Relaxed structures: Ga7P4Sb3

The P and Sb atoms of Ga7P4Sb3 were arranged in different patterns on the sites that they share. All patterns used one cell of 14 atoms with 7 of these sites, and the atoms and the lattice relaxed.

Ga7P4Sb3 (Cm), Cm order with 52% unlike pairs, relaxed in PBE (VASP):
{"group": "Cm", "cell": {"a": 13.623, "b": 4.109, "c": 12.264, "beta": 95.78}, "sites": [["Ga", "2a", 0.0086, 0, 0.9932], ["Ga", "2a", 0.0589, 0.5, 0.2644], ["Ga", "2a", 0.133, 0, 0.5667], ["Ga", "2a", 0.2053, 0.5, 0.8653], ["Ga", "2a", 0.2794, 0, 0.1679], ["Ga", "2a", 0.372, 0.5, 0.4318], ["Ga", "2a", 0.4403, 0, 0.7121], ["P", "2a", 0.035, 0.5, 0.8906], ["P", "2a", 0.1016, 0, 0.1712], ["P", "2a", 0.3968, 0, 0.3288], ["P", "2a", 0.4672, 0.5, 0.6094], ["Sb", "2a", 0.1777, 0.5, 0.45], ["Sb", "2a", 0.2512, 0, 0.7495], ["Sb", "2a", 0.3231, 0.5, 0.0493]]}

Ga7P4Sb3 (Cm), Cm order with 57% unlike pairs, relaxed in PBE (VASP):
{"group": "Cm", "cell": {"a": 13.572, "b": 4.106, "c": 12.316, "beta": 95.7}, "sites": [["Ga", "2a", 0.0148, 0, 0.0189], ["Ga", "2a", 0.0648, 0.5, 0.2844], ["Ga", "2a", 0.1401, 0, 0.5906], ["Ga", "2a", 0.2277, 0.5, 0.8503], ["Ga", "2a", 0.2814, 0, 0.1695], ["Ga", "2a", 0.3733, 0.5, 0.4341], ["Ga", "2a", 0.4224, 0, 0.704], ["P", "2a", 0.1078, 0, 0.1927], ["P", "2a", 0.2554, 0, 0.751], ["P", "2a", 0.3972, 0, 0.3315], ["P", "2a", 0.4654, 0.5, 0.6111], ["Sb", "2a", 0.0406, 0.5, 0.892], ["Sb", "2a", 0.1819, 0.5, 0.4711], ["Sb", "2a", 0.3247, 0.5, 0.0498]]}

Ga7P4Sb3 (Cm), Cm order with 48% unlike pairs, relaxed in PBE (VASP):
{"group": "Cm", "cell": {"a": 13.582, "b": 4.107, "c": 12.307, "beta": 95.68}, "sites": [["Ga", "2a", 0.0083, 0, 0.9866], ["Ga", "2a", 0.0651, 0.5, 0.3068], ["Ga", "2a", 0.1391, 0, 0.5631], ["Ga", "2a", 0.2094, 0.5, 0.8653], ["Ga", "2a", 0.3007, 0, 0.1755], ["Ga", "2a", 0.3555, 0.5, 0.4434], ["Ga", "2a", 0.4456, 0, 0.7111], ["P", "2a", 0.0389, 0.5, 0.888], ["P", "2a", 0.1786, 0.5, 0.4691], ["P", "2a", 0.3953, 0, 0.3487], ["P", "2a", 0.4702, 0.5, 0.6084], ["Sb", "2a", 0.107, 0, 0.1865], ["Sb", "2a", 0.2556, 0, 0.7491], ["Sb", "2a", 0.3282, 0.5, 0.0494]]}

Ga7P4Sb3 (Cm), Cm order with 33% unlike pairs, relaxed in PBE (VASP):
{"group": "Cm", "cell": {"a": 13.552, "b": 4.11, "c": 12.34, "beta": 95.58}, "sites": [["Ga", "2a", 0.0131, 0, 0.0264], ["Ga", "2a", 0.0675, 0.5, 0.2963], ["Ga", "2a", 0.1394, 0, 0.5546], ["Ga", "2a", 0.2266, 0.5, 0.8638], ["Ga", "2a", 0.2802, 0, 0.1771], ["Ga", "2a", 0.3573, 0.5, 0.435], ["Ga", "2a", 0.4427, 0, 0.6985], ["P", "2a", 0.1063, 0, 0.2011], ["P", "2a", 0.1795, 0.5, 0.4608], ["P", "2a", 0.3939, 0, 0.3389], ["P", "2a", 0.4708, 0.5, 0.5991], ["Sb", "2a", 0.04, 0.5, 0.8994], ["Sb", "2a", 0.2563, 0, 0.7406], ["Sb", "2a", 0.324, 0.5, 0.0593]]}
